Relaxed structures: Ta2V2C3

In Ta2V2C3, one Ta atom in 10 was replaced by Zr, Nb or Hf. All runs used one cell of 35 atoms, in which the atoms and the lattice relaxed.

Ta2V2C3 (P-1), relaxed in HSE06:
{"group": "P-1", "cell": {"a": 3.049, "b": 5.182, "c": 5.364, "alpha": 105.94, "beta": 106.51, "gamma": 90.01}, "sites": [["C", "1a", 0, 0, 0], ["C", "2i", 0.2474, 0.746, 0.4949], ["Ta", "2i", 0.3837, 0.1439, 0.7673], ["V", "2i", 0.148, 0.3506, 0.2956]]}

Zr substituting for Ta in Ta2V2C3 (P-1), 1 in 10, relaxed in r2SCAN:
35
Lattice="5.187 4.6102 -0.0239 3.7435 -4.6095 4.9802 1.4439 -6.1481 -5.0069" pbc="T T T"
Ta 5.211 -3.057 -4.311
C 3.661 -4.571 -3.741
V 2.438 -6.147 -3.245
V 2.435 -3.053 -3.249
V 4.159 -7.694 -1.772
V 4.152 -4.596 -1.778
V 4.17 -1.534 -1.775
C 2.927 -6.15 -1.28
C 8.12 -4.625 -1.306
C 2.924 -3.065 -1.277
C 2.922 0.009 -1.303
Ta 6.601 -6.154 -0.757
Ta 6.608 -3.091 -0.757
Ta 1.435 -1.518 -0.713
Ta 6.603 0.001 -0.743
C 5.182 -7.684 -0.03
C 5.185 -4.615 -0.037
C 5.215 -1.569 -0.041
C 5.212 1.568 -0.04
Ta 3.768 -6.148 0.681
Ta 8.955 -4.613 0.669
Ta 3.772 -3.088 0.691
Zr 3.802 0.002 0.784
C 7.442 -6.146 1.225
C 7.456 -3.083 1.222
C 7.449 -0.004 1.229
C 2.232 -1.565 1.267
V 6.211 -4.612 1.707
V 6.232 -1.558 1.719
V 6.207 1.536 1.729
V 7.921 -3.077 3.207
V 7.916 -0.001 3.201
C 6.678 -1.538 3.699
Ta 5.165 -3.071 4.266
C 3.744 -4.605 4.976

Zr substituting for Ta in Ta2V2C3 (P-1), 1 in 10, relaxed in PBEsol:
35
Lattice="5.151 4.5817 -0.0105 3.7307 -4.5814 4.9689 1.4216 -6.1106 -4.9825" pbc="T T T"
Ta 5.159 -3.042 -4.283
C 3.624 -4.546 -3.714
V 2.408 -6.11 -3.223
V 2.403 -3.035 -3.225
V 4.135 -7.648 -1.758
V 4.128 -4.568 -1.763
V 4.146 -1.525 -1.761
C 2.909 -6.112 -1.271
C 8.066 -4.596 -1.282
C 2.906 -3.046 -1.267
C 2.908 0.009 -1.29
Ta 6.56 -6.116 -0.732
Ta 6.567 -3.072 -0.733
Ta 1.427 -1.509 -0.706
Ta 6.56 0.001 -0.72
C 5.147 -7.638 -0.016
C 5.15 -4.587 -0.023
C 5.177 -1.558 -0.026
C 5.174 1.557 -0.026
Ta 3.74 -6.11 0.687
Ta 8.891 -4.586 0.687
Ta 3.743 -3.067 0.696
Zr 3.771 0.002 0.78
C 7.389 -6.109 1.243
C 7.402 -3.064 1.24
C 7.394 -0.005 1.246
C 2.216 -1.553 1.27
V 6.162 -4.584 1.722
V 6.181 -1.549 1.731
V 6.159 1.525 1.741
V 7.884 -3.057 3.208
V 7.879 -0.001 3.204
C 6.646 -1.529 3.697
Ta 5.145 -3.053 4.262
C 3.731 -4.577 4.966

Zr substituting for Ta in Ta2V2C3 (P-1), 1 in 10, relaxed in HSE06:
35
Lattice="5.1743 4.5851 -0.0514 3.707 -4.5837 4.9246 1.4671 -6.1146 -4.9799" pbc="T T T"
Ta 5.226 -3.041 -4.301
C 3.674 -4.548 -3.731
V 2.466 -6.114 -3.245
V 2.463 -3.038 -3.248
V 4.143 -7.65 -1.775
V 4.138 -4.572 -1.78
V 4.152 -1.528 -1.777
C 2.925 -6.115 -1.293
C 8.106 -4.598 -1.346
C 2.922 -3.049 -1.289
C 2.923 0.008 -1.314
Ta 6.586 -6.12 -0.792
Ta 6.591 -3.074 -0.796
Ta 6.584 0.002 -0.783
Ta 1.43 -1.51 -0.724
C 5.169 -7.642 -0.058
C 5.172 -4.589 -0.064
C 5.199 -1.558 -0.067
C 5.196 1.556 -0.066
Ta 8.934 -4.587 0.626
Ta 3.758 -6.114 0.665
Ta 3.762 -3.072 0.675
Zr 3.792 0.002 0.761
C 7.418 -6.112 1.181
C 7.431 -3.066 1.178
C 7.424 -0.003 1.185
C 2.222 -1.554 1.251
V 6.204 -4.585 1.653
V 6.222 -1.548 1.664
V 6.196 1.527 1.675
V 7.869 -3.058 3.15
V 7.863 0.001 3.146
C 6.64 -1.528 3.631
Ta 5.124 -3.053 4.199
C 3.707 -4.578 4.92

Nb substituting for Ta in Ta2V2C3 (P-1), 1 in 10, relaxed in r2SCAN:
35
Lattice="5.1573 4.5979 -0.0109 3.7347 -4.5978 4.9918 1.4236 -6.1318 -5.0049" pbc="T T T"
Ta 5.172 -3.069 -4.302
C 3.657 -4.591 -3.739
V 2.433 -6.132 -3.246
V 2.427 -3.062 -3.242
V 4.149 -7.666 -1.772
V 4.148 -4.595 -1.772
V 4.151 -1.529 -1.769
C 2.916 -6.131 -1.274
C 8.073 -4.601 -1.285
C 2.915 -3.063 -1.271
C 2.912 0.001 -1.28
Ta 6.569 -6.133 -0.725
Ta 6.571 -3.069 -0.728
Ta 1.414 -1.528 -0.712
Ta 6.565 -0.001 -0.723
C 5.158 -7.664 -0.013
C 5.158 -4.599 -0.014
C 5.165 -1.539 -0.016
C 0 0 0.001
C 5.164 1.539 -0.016
Ta 3.748 -6.131 0.699
Ta 8.906 -4.599 0.69
Ta 3.749 -3.063 0.7
Nb 3.747 0 0.706
C 7.401 -6.131 1.249
C 7.402 -3.067 1.248
C 7.4 -0.001 1.249
C 2.235 -1.54 1.265
V 6.164 -4.598 1.744
V 6.168 -1.537 1.746
V 6.164 1.53 1.747
V 7.885 -3.068 3.222
V 7.883 -0.001 3.221
C 6.65 -1.534 3.721
Ta 5.146 -3.064 4.282

Nb substituting for Ta in Ta2V2C3 (P-1), 1 in 10, relaxed in PBEsol:
35
Lattice="5.1233 4.57 0.0026 3.7233 -4.5701 4.9802 1.4013 -6.0948 -4.9799" pbc="T T T"
Ta 5.122 -3.051 -4.273
C 3.62 -4.566 -3.711
V 2.4 -6.095 -3.222
V 2.395 -3.044 -3.219
V 4.127 -7.62 -1.758
V 4.126 -4.568 -1.757
V 4.128 -1.521 -1.755
C 2.899 -6.094 -1.265
C 8.022 -4.573 -1.262
C 2.898 -3.045 -1.262
C 2.896 0.001 -1.269
Ta 6.529 -6.096 -0.702
Ta 6.531 -3.05 -0.705
Ta 1.407 -1.52 -0.703
Ta 6.525 -0.001 -0.701
C 5.124 -7.618 0.001
C 5.124 -4.571 0
C 5.129 -1.528 -0.001
C 0 0 0.001
C 5.128 1.527 -0.001
Ta 3.721 -6.094 0.704
Ta 8.845 -4.572 0.708
Ta 3.721 -3.045 0.705
Nb 3.717 0 0.706
C 7.35 -6.094 1.267
C 7.351 -3.048 1.266
C 2.22 -1.529 1.268
C 7.349 -0.001 1.266
V 6.12 -4.571 1.758
V 6.122 -1.527 1.759
V 6.119 1.521 1.76
V 7.85 -3.049 3.225
V 7.849 -0.001 3.224
C 6.622 -1.525 3.719
Ta 5.128 -3.046 4.278

Nb substituting for Ta in Ta2V2C3 (P-1), 1 in 10, relaxed in HSE06:
35
Lattice="5.1434 4.5739 -0.0395 3.6967 -4.5736 4.9362 1.4473 -6.0995 -4.9777" pbc="T T T"
Ta 5.187 -3.055 -4.291
C 3.672 -4.569 -3.729
V 2.464 -6.1 -3.246
V 2.457 -3.048 -3.242
V 4.13 -7.625 -1.774
V 4.129 -4.571 -1.773
V 4.132 -1.521 -1.771
C 2.914 -6.099 -1.286
C 8.056 -4.576 -1.325
C 2.913 -3.048 -1.283
C 2.911 0.001 -1.29
Ta 6.55 -6.101 -0.763
Ta 6.552 -3.053 -0.768
Ta 6.546 -0.001 -0.764
Ta 1.408 -1.521 -0.725
C 5.144 -7.624 -0.041
C 5.144 -4.574 -0.041
C 5.149 -1.529 -0.043
C 0 0 0.001
C 5.148 1.528 -0.043
Ta 8.883 -4.574 0.645
Ta 3.74 -6.098 0.683
Ta 3.74 -3.045 0.684
Nb 3.735 0 0.682
C 7.375 -6.099 1.204
C 7.376 -3.05 1.203
C 2.225 -1.53 1.247
C 7.374 -0.001 1.204
V 6.155 -4.574 1.691
V 6.158 -1.529 1.691
V 6.156 1.523 1.691
V 7.827 -3.051 3.165
V 7.825 -0.001 3.164
C 6.609 -1.526 3.653
Ta 5.103 -3.048 4.214

Hf substituting for Ta in Ta2V2C3 (P-1), 1 in 10, relaxed in r2SCAN:
35
Lattice="5.1756 4.6067 -0.0161 3.7428 -4.6062 4.9867 1.4334 -6.1435 -5.0055" pbc="T T T"
Ta 5.193 -3.058 -4.307
C 3.657 -4.58 -3.741
V 2.427 -6.143 -3.24
V 2.425 -3.057 -3.245
V 4.156 -7.686 -1.772
V 4.15 -4.596 -1.776
V 4.162 -1.534 -1.773
C 2.922 -6.145 -1.276
C 8.104 -4.618 -1.294
C 2.919 -3.066 -1.274
C 2.92 0.007 -1.291
Ta 6.587 -6.148 -0.743
Ta 6.592 -3.084 -0.741
Ta 1.428 -1.521 -0.71
Ta 6.588 0.001 -0.73
C 5.172 -7.679 -0.021
C 5.174 -4.61 -0.027
C 5.194 -1.558 -0.027
C 5.191 1.557 -0.025
Ta 3.759 -6.143 0.687
Ta 8.936 -4.609 0.68
Ta 3.763 -3.084 0.695
Hf 3.788 0.001 0.768
C 7.425 -6.142 1.238
C 7.436 -3.079 1.236
C 7.43 -0.003 1.241
C 2.236 -1.554 1.266
V 6.194 -4.609 1.724
V 6.209 -1.552 1.734
V 6.19 1.536 1.742
V 7.912 -3.073 3.216
V 7.909 0 3.211
C 6.671 -1.535 3.709
Ta 5.162 -3.071 4.276
C 3.743 -4.602 4.983

Hf substituting for Ta in Ta2V2C3 (P-1), 1 in 10, relaxed in PBEsol:
35
Lattice="5.1413 4.5787 -0.0036 3.7304 -4.5786 4.9744 1.4123 -6.1067 -4.9809" pbc="T T T"
Ta 5.143 -3.042 -4.278
C 3.621 -4.554 -3.713
V 2.398 -6.106 -3.218
V 2.395 -3.038 -3.222
V 4.133 -7.64 -1.757
V 4.127 -4.569 -1.761
V 4.139 -1.525 -1.759
C 2.905 -6.108 -1.267
C 8.052 -4.59 -1.272
C 2.902 -3.047 -1.265
C 2.905 0.006 -1.279
Ta 6.547 -6.111 -0.721
Ta 6.552 -3.066 -0.72
Ta 1.421 -1.512 -0.703
Ta 6.548 0.001 -0.71
C 5.139 -7.633 -0.009
C 5.14 -4.583 -0.014
C 5.159 -1.549 -0.015
C 5.157 1.547 -0.013
Ta 3.732 -6.106 0.693
Ta 8.874 -4.582 0.697
Ta 3.735 -3.063 0.699
Hf 3.76 0.002 0.768
C 7.374 -6.106 1.253
C 7.385 -3.06 1.252
C 2.22 -1.544 1.269
C 7.379 -0.003 1.257
V 6.148 -4.581 1.737
V 6.162 -1.543 1.745
V 6.145 1.526 1.753
V 7.876 -3.054 3.216
V 7.873 -0.001 3.212
C 6.641 -1.526 3.706
Ta 5.143 -3.052 4.271
C 3.731 -4.575 4.972

Hf substituting for Ta in Ta2V2C3 (P-1), 1 in 10, relaxed in HSE06:
35
Lattice="5.1669 4.5829 -0.0481 3.7048 -4.5816 4.9269 1.462 -6.1117 -4.9788" pbc="T T T"
Ta 5.217 -3.04 -4.298
C 3.675 -4.555 -3.732
V 2.461 -6.111 -3.242
V 2.46 -3.041 -3.247
V 4.14 -7.644 -1.775
V 4.136 -4.573 -1.779
V 4.146 -1.528 -1.776
C 2.922 -6.112 -1.29
C 8.095 -4.593 -1.34
C 2.919 -3.05 -1.288
C 2.921 0.007 -1.306
Ta 6.576 -6.115 -0.786
Ta 6.579 -3.069 -0.789
Ta 6.576 0.002 -0.778
Ta 1.425 -1.513 -0.723
C 5.163 -7.638 -0.054
C 5.164 -4.586 -0.059
C 5.184 -1.551 -0.059
C 5.182 1.549 -0.058
Ta 8.921 -4.585 0.63
Ta 3.752 -6.111 0.668
Ta 3.756 -3.07 0.676
Hf 3.784 0.001 0.752
C 7.407 -6.11 1.186
C 7.418 -3.063 1.184
C 2.225 -1.547 1.248
C 7.412 -0.003 1.19
V 6.194 -4.584 1.661
V 6.208 -1.543 1.671
V 6.185 1.527 1.681
V 7.856 0.002 3.149
V 7.86 -3.055 3.153
C 6.634 -1.526 3.635
Ta 5.12 -3.053 4.202
C 3.705 -4.577 4.922
